Relaxed structures: InGa2AlSb4

One point defect at a time was put into InGa2AlSb4: Ga-on-Al antisite; Al-on-Ga antisite (site 1 of 2); Ga interstitial. The perfect cell has 32 atoms. Its lattice was held, and the atoms relaxed.

InGa2AlSb4 (P1), relaxed in r2SCAN (VASP):
32
Lattice="6.002 -2.2108 7.5395 7.3358 6.6325 0.0025 -1.3337 8.8433 7.537" pbc="T T T"
Sb 0.732 2.206 1.522
Ga 3.355 2.213 1.918
Sb 4.027 4.422 3.304
Al 6.673 4.421 3.774
Al 6.673 8.843 3.774
Sb 7.374 2.21 5.095
Sb 7.374 6.632 5.095
Sb 7.374 11.053 5.095
Ga 2.646 4.428 5.623
Ga 9.982 6.638 5.625
Ga 2.646 8.849 5.623
Sb 3.212 2.214 7.046
Sb 10.548 4.425 7.048
Sb 3.212 6.636 7.046
Sb 3.212 11.057 7.046
In 5.993 2.206 7.533
In 5.993 6.627 7.533
In 5.993 11.049 7.533
Sb 6.734 4.416 9.061
Sb 6.734 8.838 9.061
Sb 6.734 13.26 9.061
Ga 9.357 4.424 9.458
Ga 2.021 6.634 9.455
Ga 9.357 8.845 9.458
Sb 10.029 6.633 10.844
Sb 2.693 8.844 10.841
Sb 10.029 11.055 10.844
Al 5.339 4.421 11.311
Al 5.339 8.843 11.311
Sb 6.04 6.632 12.632
Ga 8.648 11.06 13.162
In 11.995 13.26 15.073

InGa2AlSb4 (P1), relaxed in PBEsol (VASP):
32
Lattice="5.9791 -2.2028 7.5109 7.31 6.6085 0.0007 -1.3309 8.8113 7.5103" pbc="T T T"
Sb 0.731 2.2 1.515
Ga 3.346 2.204 1.909
Sb 4.003 4.405 3.292
Al 6.641 4.407 3.757
Al 6.641 8.812 3.757
Sb 7.352 2.203 5.079
Sb 7.352 6.609 5.079
Sb 7.352 11.015 5.079
Ga 2.642 4.409 5.604
Ga 9.952 6.612 5.604
Ga 2.642 8.814 5.604
Sb 3.201 2.203 7.022
Sb 10.51 4.406 7.022
Sb 3.201 6.609 7.022
Sb 3.201 11.015 7.022
In 5.968 2.2 7.5
In 5.968 6.606 7.5
In 5.968 11.012 7.5
Sb 6.71 4.403 9.026
Sb 6.71 8.808 9.026
Sb 6.71 13.214 9.026
Ga 9.325 4.407 9.42
Ga 2.015 6.609 9.419
Ga 9.325 8.812 9.42
Sb 9.982 6.608 10.803
Sb 2.672 8.811 10.802
Sb 9.982 11.013 10.803
Al 5.31 4.407 11.267
Al 5.31 8.812 11.267
Sb 6.021 6.609 12.589
Ga 8.621 11.017 13.115
In 11.947 13.215 15.011

A neutral Ga-on-Al antisite in InGa2AlSb4 (P1), 32-atom cell, relaxed in r2SCAN (VASP):
32
Lattice="6.002 -2.2108 7.5395 7.3358 6.6325 0.0025 -1.3337 8.8433 7.537" pbc="T T T"
Sb 0.735 2.204 1.522
Ga 3.361 2.211 1.921
Sb 4.027 4.422 3.306
Al 6.674 4.417 3.769
Al 6.674 8.843 3.773
Sb 7.369 2.199 5.089
Sb 7.378 6.629 5.093
Sb 7.374 11.056 5.094
Ga 2.646 4.425 5.625
Ga 9.987 6.636 5.628
Ga 2.642 8.852 5.623
Sb 10.545 4.422 7.05
Sb 3.209 6.636 7.045
Sb 3.214 11.057 7.048
Sb 3.208 2.212 7.051
In 5.992 2.202 7.531
In 5.992 6.63 7.531
In 5.995 11.053 7.535
Sb 6.733 4.416 9.056
Sb 6.727 8.839 9.065
Sb 6.739 13.265 9.058
Ga 9.355 4.424 9.46
Ga 2.028 6.635 9.459
Ga 9.35 8.845 9.465
Sb 10.029 6.633 10.847
Sb 2.704 8.843 10.846
Sb 10.028 11.054 10.847
Al 5.34 4.426 11.307
Ga 5.338 8.844 11.305
Sb 6.037 6.644 12.625
Ga 8.643 11.056 13.162
In 11.994 13.264 15.067

A neutral Ga-on-Al antisite in InGa2AlSb4 (P1), 32-atom cell, relaxed in PBEsol (VASP):
32
Lattice="5.9791 -2.2028 7.5109 7.31 6.6085 0.0007 -1.3309 8.8113 7.5103" pbc="T T T"
Sb 0.734 2.196 1.517
Ga 3.352 2.202 1.911
Sb 4.003 4.405 3.293
Al 6.641 4.402 3.754
Al 6.641 8.812 3.758
Sb 7.345 2.188 5.072
Sb 7.356 6.606 5.078
Sb 7.352 11.017 5.079
Ga 2.642 4.407 5.605
Ga 9.959 6.611 5.605
Ga 2.637 8.819 5.602
Sb 3.197 2.202 7.027
Sb 10.507 4.403 7.022
Sb 3.198 6.61 7.02
Sb 3.203 11.015 7.023
In 5.967 2.195 7.499
In 5.967 6.608 7.499
In 5.97 11.015 7.504
Sb 6.709 4.401 9.022
Sb 6.701 8.808 9.033
Sb 6.716 13.219 9.025
Ga 9.323 4.407 9.42
Ga 2.023 6.612 9.422
Ga 9.318 8.812 9.426
Sb 9.982 6.607 10.805
Sb 2.69 8.811 10.806
Sb 9.981 11.013 10.805
Al 5.31 4.413 11.266
Ga 5.31 8.813 11.262
Sb 6.017 6.624 12.582
Ga 8.614 11.013 13.113
In 11.945 13.217 15.006

A neutral Al-on-Ga antisite (site 1 of 2) in InGa2AlSb4 (P1), 32-atom cell, relaxed in r2SCAN (VASP):
32
Lattice="6.002 -2.2108 7.5395 7.3358 6.6325 0.0025 -1.3337 8.8433 7.537" pbc="T T T"
Sb 0.729 2.207 1.518
Ga 3.353 2.213 1.917
Sb 4.024 4.418 3.309
Al 6.67 4.421 3.77
Al 6.67 8.845 3.77
Sb 7.374 2.21 5.091
Sb 7.366 6.632 5.088
Sb 7.375 11.054 5.092
Ga 2.646 4.428 5.628
Al 9.982 6.635 5.629
Ga 2.644 8.847 5.626
Sb 3.211 6.635 7.047
Sb 3.211 11.055 7.047
Sb 3.213 2.221 7.055
Sb 10.547 4.413 7.058
In 5.996 2.211 7.531
In 5.992 6.63 7.532
In 5.993 11.053 7.53
Sb 6.737 4.419 9.059
Sb 6.738 8.842 9.056
Sb 6.735 13.261 9.059
Ga 9.358 4.42 9.467
Ga 2.022 6.63 9.455
Ga 9.358 8.849 9.465
Sb 10.027 6.635 10.847
Sb 2.698 8.843 10.835
Sb 10.03 11.055 10.85
Al 5.342 4.422 11.308
Al 5.343 8.844 11.303
Sb 6.04 6.634 12.628
Ga 8.648 11.054 13.167
In 11.997 13.26 15.07

A neutral Al-on-Ga antisite (site 1 of 2) in InGa2AlSb4 (P1), 32-atom cell, relaxed in PBEsol (VASP):
32
Lattice="5.9791 -2.2028 7.5109 7.31 6.6085 0.0007 -1.3309 8.8113 7.5103" pbc="T T T"
Sb 0.728 2.199 1.512
Ga 3.343 2.205 1.906
Sb 4 4.401 3.295
Al 6.639 4.406 3.755
Al 6.638 8.815 3.755
Sb 7.351 2.203 5.076
Sb 7.341 6.609 5.074
Sb 7.352 11.014 5.078
Ga 2.641 4.411 5.607
Al 9.955 6.61 5.607
Ga 2.638 8.814 5.605
Sb 3.203 2.215 7.032
Sb 10.51 4.392 7.033
Sb 3.198 6.61 7.021
Sb 3.199 11.013 7.02
In 5.972 2.203 7.501
In 5.966 6.607 7.501
In 5.967 11.014 7.499
Sb 6.713 4.404 9.024
Sb 6.715 8.81 9.019
Sb 6.712 13.213 9.025
Ga 9.325 4.404 9.43
Ga 2.016 6.606 9.418
Ga 9.326 8.817 9.427
Sb 9.98 6.61 10.804
Sb 2.682 8.811 10.789
Sb 9.983 11.015 10.808
Al 5.314 4.407 11.266
Al 5.317 8.813 11.261
Sb 6.019 6.61 12.586
Ga 8.618 11.012 13.118
In 11.949 13.212 15.011

A neutral Ga interstitial in InGa2AlSb4 (P1), 32-atom cell, relaxed in r2SCAN (VASP):
33
Lattice="6.002 -2.2108 7.5395 7.3358 6.6325 0.0025 -1.3337 8.8433 7.537" pbc="T T T"
Sb 0.776 2.217 1.433
Ga 3.452 2.298 1.909
Sb 4.098 4.489 3.27
Al 6.727 4.44 3.709
Al 6.712 8.848 3.683
Sb 7.392 2.212 5.008
Sb 0.094 4.411 5.005
Sb 7.403 6.655 5.011
Ga 2.773 8.843 5.466
Ga 2.698 4.407 5.552
Ga 9.997 6.673 5.56
Sb 10.438 4.427 6.945
Sb 3.26 2.219 6.974
Sb 3.29 6.592 6.973
Sb 3.291 11.087 6.973
In 13.164 4.425 7.442
In 6.064 11.037 7.446
In 6.025 2.225 7.451
In 6.06 6.628 7.466
Ga 1.413 8.835 7.946
Sb 6.752 4.417 9.009
Sb 6.777 8.839 8.996
Sb 6.767 13.265 8.979
Ga 9.368 4.423 9.387
Ga 9.401 8.843 9.363
Ga 2.108 6.533 9.451
Sb 10.106 6.631 10.683
Sb 2.745 8.834 10.808
Sb 10.086 10.974 10.826
Al 5.381 8.843 11.239
Al 5.376 4.412 11.264
Sb 6.068 6.634 12.576
Ga 8.656 11.047 13.084

A neutral Ga interstitial in InGa2AlSb4 (P1), 32-atom cell, relaxed in PBEsol (VASP):
33
Lattice="5.9791 -2.2028 7.5109 7.31 6.6085 0.0007 -1.3309 8.8113 7.5103" pbc="T T T"
Sb 0.784 2.203 1.418
Ga 3.448 2.295 1.907
Sb 4.081 4.481 3.265
Al 6.705 4.426 3.688
Al 6.689 8.817 3.66
Sb 7.361 2.204 4.988
Sb 0.098 4.393 4.989
Sb 7.376 6.633 4.993
Ga 2.778 8.811 5.442
Ga 2.69 4.395 5.541
Ga 9.96 6.653 5.534
Sb 3.253 2.21 6.949
Sb 10.382 4.409 6.911
Sb 3.278 6.577 6.954
Sb 3.278 11.037 6.953
In 6.005 2.215 7.423
In 13.097 4.41 7.408
In 6.037 6.606 7.435
In 6.042 10.999 7.416
Ga 1.391 8.804 7.916
Sb 6.75 13.224 8.934
Sb 6.721 4.403 8.975
Sb 6.751 8.808 8.961
Ga 9.366 8.812 9.322
Ga 9.328 4.405 9.35
Ga 2.105 6.503 9.421
Sb 10.067 6.607 10.631
Sb 2.723 8.8 10.762
Sb 10.045 10.925 10.792
Al 5.354 4.402 11.231
Al 5.353 8.804 11.199
Sb 6.056 6.612 12.547
Ga 8.618 10.995 13.037
